Tetragonal AuCu4 from first principles

This crystal was modelled from PdCu4 (I4/m) by replacing Pd by Au.

Method
r2SCAN: meta-GGA DFT (our DFT code), gave the structure
HSE06: hybrid DFT (our DFT code), relaxed for itself
PBEsol: plane-wave DFT (our DFT code), relaxed for itself
PET-OMat-S: machine-learned potential, relaxed for itself

Computing times, on virtual CPUs of a shared AMD EPYC server
Method | k-points | One run
r2SCAN (our DFT code) | 13×13×13 | 88 s on 1 CPU
r2SCAN (VASP) | 13×13×13 | not given
PBEsol (our DFT code) | 13×13×13 | 58 s on 1 CPU
r2SCAN+rVV10 (our DFT code) | 13×13×13 | 73 s on 2 CPUs
MS-B86bl (VASP) | 13×13×13 | not given
HSE06 (our DFT code) | 11×11×11 | 42 s on 12 CPUs
PET-OMat-S | n/a | under 1 s on 1 CPU
One run is the wall time to compute the 5-atom cell from scratch, at fixed geometry with those k-points, plus any analysis of its bands, orbitals and charges, which differs between methods.

HSE06 tends to make a metal's bands too wide and its moments too large, so a GGA is often nearer to measurement. The density of states is a broadened average over interpolated bands, and can be 20% or more from the value at the Fermi level itself.

Structure
The crystal is tetragonal, I4/m (No. 87), with a = 5.872 Å, c = 3.696 Å. Its sites are Cu 8h (0.193, 0.405, 0); Au 2a (0, 0, 0).

Stability
At 0 K, r2SCAN finds no imaginary vibration at the zone centre.

Properties
Formation energy (eV/atom): r2SCAN gives −0.024, HSE06 gives −0.046, PBEsol gives −0.025, PET-OMat-S gives −0.028
Volume per atom (Å³): r2SCAN gives 12.74, HSE06 gives 13.19, PBEsol gives 12.54, PET-OMat-S gives 13.10
Bulk modulus (GPa): PBEsol gives 170, PET-OMat-S gives 140
Density of states at E_F (states/eV per atom): r2SCAN gives 0.28, HSE06 gives 0.23, PBEsol gives 0.30
Shear modulus (GPa): PBEsol gives 45, PET-OMat-S gives 34
Debye temperature from elasticity (K): PBEsol gives 282, PET-OMat-S gives 247
Highest phonon at Γ (cm⁻¹): r2SCAN gives 209, HSE06 gives 194, PBEsol gives 216, PET-OMat-S gives 201

It has no band gap in r2SCAN. It has none in HSE06 either.

Experiment
A sample of this composition has been made, with a cell that fits Fm-3m (quoted by Liang et al., 1966).